Trigonal AgCuCl2 from first principles

The starting structure is that of CuCl (P6_3mc), with 1/2 of the Cu replaced by Ag in one ordered arrangement.

Method
We optimised the atoms and lattice with plane-wave PBE in GPAW, keeping the symmetry. We then ran the hybrid HSE06 (VASP) and PBEsol (VASP) on the result. For comparison we relaxed it with the machine-learned potential SevenNet-0.

Computing times, on virtual CPUs of a shared server
Method | k-points | One run
PBE (GPAW) | 9×9×4 | 52 s on 2 CPUs
PBEsol (VASP) | 9×9×4 | not given
HSE06 (VASP) | 5×5×3 | not given
SevenNet-0 | n/a | under 1 s on 1 CPU
One run is the wall time to compute the 4-atom cell from scratch, at fixed geometry with those k-points, plus any analysis of its bands, orbitals and charges, which differs between methods.

Structure
The crystal is trigonal, P3m1 (No. 156), with a = 3.946 Å, c = 6.922 Å. Its sites are Cl 1b (1/3, 2/3, 0.517), 1a (0, 0, 0.960); Cu 1a (0, 0, 0.625); Ag 1b (1/3, 2/3, 0.148). Cu has 4 Cl at 2.32 to 2.40 Å; Ag has 4 Cl at 2.56 to 2.62 Å.

Properties
Property | Method and value
Band gap (eV) | PBE gives 0.32, HSE06 gives 2.05, PBEsol gives 0.23
Formation energy (eV/atom) | PBE gives −0.430, SevenNet-0 gives −0.477
Volume per atom (Å³) | PBE gives 23.33, SevenNet-0 gives 23.02
Bulk modulus (GPa) | PBE gives 36, SevenNet-0 gives 43
Harmonic-mean electron mass (m_e) | PBE gives 0.202
Harmonic-mean hole mass (m_e) | PBE gives 0.84
Shear modulus (GPa) | PBE gives 6, SevenNet-0 gives 7
Debye temperature from elasticity (K) | PBE gives 139, SevenNet-0 gives 151
Highest TO phonon at Γ (cm⁻¹) | PBE gives 238, SevenNet-0 gives 253

In PBE the gap is direct; the valence edge is mainly Cu d; the conduction edge is mainly Ag s, Cl s and Cu s.

Stability
At 0 K, PBE finds no imaginary vibration at the zone centre.